Relaxed structures: InGaAl3P5

Biaxial strain was applied to InGaAl3P5 in the (0001) plane. Positive strain is tensile. Indices refer to the conventional cell of the ordered crystal (R3m). The atoms and the rest of the lattice relaxed, so that the only stress is the imposed one.

InGaAl3P5 (R3m), relaxed in SCAN (VASP):
{"group": "R3m", "cell": {"a": 3.92, "c": 48.129}, "sites": [["Al", "3a", 0, 0, 0.1991], ["Al", "3a", 0, 0, 0.4026], ["Al", "3a", 0, 0, 0.8008], ["Ga", "3a", 0, 0, 0.5975], ["In", "3a", 0, 0, 0.9997], ["P", "3a", 0, 0, 0.15], ["P", "3a", 0, 0, 0.3537], ["P", "3a", 0, 0, 0.5481], ["P", "3a", 0, 0, 0.7517], ["P", "3a", 0, 0, 0.9468]]}

InGaAl3P5 (R3m), +1.2% biaxial strain in the (0001) plane, relaxed in r2SCAN (VASP):
{"group": "R3m", "cell": {"a": 3.971, "c": 47.926}, "sites": [["Al", "3a", 0, 0, 0.1994], ["Al", "3a", 0, 0, 0.4026], ["Al", "3a", 0, 0, 0.8009], ["Ga", "3a", 0, 0, 0.5977], ["In", "3a", 0, 0, 0.9998], ["P", "3a", 0, 0, 0.1499], ["P", "3a", 0, 0, 0.3535], ["P", "3a", 0, 0, 0.5482], ["P", "3a", 0, 0, 0.7514], ["P", "3a", 0, 0, 0.9467]]}

InGaAl3P5 (R3m), +1.2% biaxial strain in the (0001) plane, relaxed in PBEsol (VASP):
{"group": "R3m", "cell": {"a": 3.965, "c": 47.808}, "sites": [["Al", "3a", 0, 0, 0.1991], ["Al", "3a", 0, 0, 0.5975], ["Al", "3a", 0, 0, 0.8005], ["Ga", "3a", 0, 0, 0.4022], ["In", "3a", 0, 0, 0.0002], ["P", "3a", 0, 0, 0.0533], ["P", "3a", 0, 0, 0.2487], ["P", "3a", 0, 0, 0.4517], ["P", "3a", 0, 0, 0.6467], ["P", "3a", 0, 0, 0.8501]]}

InGaAl3P5 (R3m), +1.2% biaxial strain in the (0001) plane, relaxed in SCAN (VASP):
{"group": "R3m", "cell": {"a": 3.967, "c": 47.841}, "sites": [["Al", "3a", 0, 0, 0.199], ["Al", "3a", 0, 0, 0.5973], ["Al", "3a", 0, 0, 0.8008], ["Ga", "3a", 0, 0, 0.4024], ["In", "3a", 0, 0, 0.0001], ["P", "3a", 0, 0, 0.0534], ["P", "3a", 0, 0, 0.2484], ["P", "3a", 0, 0, 0.4521], ["P", "3a", 0, 0, 0.6465], ["P", "3a", 0, 0, 0.8502]]}

InGaAl3P5 (R3m), +2.4% biaxial strain in the (0001) plane, relaxed in r2SCAN (VASP):
{"group": "R3m", "cell": {"a": 4.018, "c": 47.659}, "sites": [["Al", "3a", 0, 0, 0.1995], ["Al", "3a", 0, 0, 0.4027], ["Al", "3a", 0, 0, 0.801], ["Ga", "3a", 0, 0, 0.5978], ["In", "3a", 0, 0, 0.0001], ["P", "3a", 0, 0, 0.1497], ["P", "3a", 0, 0, 0.3533], ["P", "3a", 0, 0, 0.548], ["P", "3a", 0, 0, 0.7512], ["P", "3a", 0, 0, 0.9466]]}

InGaAl3P5 (R3m), +2.4% biaxial strain in the (0001) plane, relaxed in PBEsol (VASP):
{"group": "R3m", "cell": {"a": 4.012, "c": 47.514}, "sites": [["Al", "3a", 0, 0, 0.1996], ["Al", "3a", 0, 0, 0.4027], ["Al", "3a", 0, 0, 0.8011], ["Ga", "3a", 0, 0, 0.598], ["In", "3a", 0, 0, 0.0001], ["P", "3a", 0, 0, 0.1497], ["P", "3a", 0, 0, 0.3531], ["P", "3a", 0, 0, 0.5481], ["P", "3a", 0, 0, 0.7511], ["P", "3a", 0, 0, 0.9466]]}

InGaAl3P5 (R3m), +2.4% biaxial strain in the (0001) plane, relaxed in SCAN (VASP):
{"group": "R3m", "cell": {"a": 4.014, "c": 47.571}, "sites": [["Al", "3a", 0, 0, 0.1988], ["Al", "3a", 0, 0, 0.5971], ["Al", "3a", 0, 0, 0.8007], ["Ga", "3a", 0, 0, 0.4023], ["In", "3a", 0, 0, 0.9999], ["P", "3a", 0, 0, 0.0535], ["P", "3a", 0, 0, 0.2485], ["P", "3a", 0, 0, 0.4523], ["P", "3a", 0, 0, 0.6466], ["P", "3a", 0, 0, 0.8503]]}

InGaAl3P5 (R3m), +3.6% biaxial strain in the (0001) plane, relaxed in r2SCAN (VASP):
{"group": "R3m", "cell": {"a": 4.065, "c": 47.405}, "sites": [["Al", "3a", 0, 0, 0.1996], ["Al", "3a", 0, 0, 0.4028], ["Al", "3a", 0, 0, 0.8011], ["Ga", "3a", 0, 0, 0.5979], ["In", "3a", 0, 0, 0.0004], ["P", "3a", 0, 0, 0.1496], ["P", "3a", 0, 0, 0.3531], ["P", "3a", 0, 0, 0.5479], ["P", "3a", 0, 0, 0.7511], ["P", "3a", 0, 0, 0.9465]]}

InGaAl3P5 (R3m), +3.6% biaxial strain in the (0001) plane, relaxed in PBEsol (VASP):
{"group": "R3m", "cell": {"a": 4.059, "c": 47.232}, "sites": [["Al", "3a", 0, 0, 0.1997], ["Al", "3a", 0, 0, 0.4028], ["Al", "3a", 0, 0, 0.8012], ["Ga", "3a", 0, 0, 0.5981], ["In", "3a", 0, 0, 0.0004], ["P", "3a", 0, 0, 0.1495], ["P", "3a", 0, 0, 0.3529], ["P", "3a", 0, 0, 0.5479], ["P", "3a", 0, 0, 0.7509], ["P", "3a", 0, 0, 0.9465]]}

InGaAl3P5 (R3m), +3.6% biaxial strain in the (0001) plane, relaxed in SCAN (VASP):
{"group": "R3m", "cell": {"a": 4.061, "c": 47.305}, "sites": [["Al", "3a", 0, 0, 0.1994], ["Al", "3a", 0, 0, 0.403], ["Al", "3a", 0, 0, 0.8012], ["Ga", "3a", 0, 0, 0.5979], ["In", "3a", 0, 0, 0.0005], ["P", "3a", 0, 0, 0.1494], ["P", "3a", 0, 0, 0.3532], ["P", "3a", 0, 0, 0.5476], ["P", "3a", 0, 0, 0.7513], ["P", "3a", 0, 0, 0.9465]]}

InGaAl3P5 (R3m), +3.6% biaxial strain in the (0001) plane, other dimensions held, relaxed in r2SCAN (VASP):
{"group": "R3m", "cell": {"a": 4.065, "c": 48.208}, "sites": [["Al", "3a", 0, 0, 0.1994], ["Al", "3a", 0, 0, 0.4026], ["Al", "3a", 0, 0, 0.8009], ["Ga", "3a", 0, 0, 0.5978], ["In", "3a", 0, 0, 0.0002], ["P", "3a", 0, 0, 0.1497], ["P", "3a", 0, 0, 0.3533], ["P", "3a", 0, 0, 0.5481], ["P", "3a", 0, 0, 0.7512], ["P", "3a", 0, 0, 0.9467]]}

InGaAl3P5 (R3m), +3.6% biaxial strain in the (0001) plane, other dimensions held, relaxed in PBEsol (VASP):
{"group": "R3m", "cell": {"a": 4.059, "c": 48.116}, "sites": [["Al", "3a", 0, 0, 0.1995], ["Al", "3a", 0, 0, 0.4026], ["Al", "3a", 0, 0, 0.801], ["Ga", "3a", 0, 0, 0.5979], ["In", "3a", 0, 0, 0.0002], ["P", "3a", 0, 0, 0.1497], ["P", "3a", 0, 0, 0.3531], ["P", "3a", 0, 0, 0.5482], ["P", "3a", 0, 0, 0.7512], ["P", "3a", 0, 0, 0.9467]]}

InGaAl3P5 (R3m), +3.6% biaxial strain in the (0001) plane, other dimensions held, relaxed in SCAN (VASP):
{"group": "R3m", "cell": {"a": 4.061, "c": 48.125}, "sites": [["Al", "3a", 0, 0, 0.1992], ["Al", "3a", 0, 0, 0.4029], ["Al", "3a", 0, 0, 0.8011], ["Ga", "3a", 0, 0, 0.5975], ["In", "3a", 0, 0, 0.0003], ["P", "3a", 0, 0, 0.1496], ["P", "3a", 0, 0, 0.3534], ["P", "3a", 0, 0, 0.5477], ["P", "3a", 0, 0, 0.7516], ["P", "3a", 0, 0, 0.9466]]}
